Monoclinic Ti4AlSi3 from first principles

This crystal was derived from TiSi (Pnma) by replacing 25% of the Si by Al in an ordered pattern.

We optimised the atoms and lattice with plane-wave r2SCAN in VASP, keeping the symmetry. For comparison we relaxed it with the machine-learned potential SevenNet-0.

Computing times, on virtual CPUs of a shared server
Method | k-points | One run
r2SCAN (VASP) | 6×10×8 | not given
r2SCAN (GPAW) | 6×10×8 | 5.1 min on 8 CPUs
MS2 (VASP) | 6×10×8 | not given
SevenNet-0 | n/a | under 1 s on 1 CPU
One run is the wall time to compute the 8-atom cell from scratch, at fixed geometry with those k-points, plus any analysis of its bands, orbitals and charges, which differs between methods.

The density of states is a broadened average over interpolated bands, and can be 20% or more from the value at the Fermi level itself.

The crystal is monoclinic (Pm). Its primitive cell in extended XYZ format, in Å:
8
Lattice="6.6003 0 0.0082 0 3.6566 0 0.0063 0 5.0619" pbc="T T T"
Al 3.582 0.914 4.293
Si 3.016 2.742 0.724
Si 6.323 2.742 1.84
Si 0.287 0.914 3.293
Ti 4.502 0.914 1.842
Ti 2.075 2.742 3.155
Ti 5.501 2.742 4.458
Ti 1.14 0.914 0.676

Formation energy (eV/atom): r2SCAN gives −0.682, SevenNet-0 gives −0.699
Bulk modulus (GPa): SevenNet-0 gives 130
Density of states within 0.4 eV of E_F (states/eV per atom): r2SCAN gives 0.48

At 0 K, SevenNet-0 finds no imaginary vibration in a supercell of 64 atoms.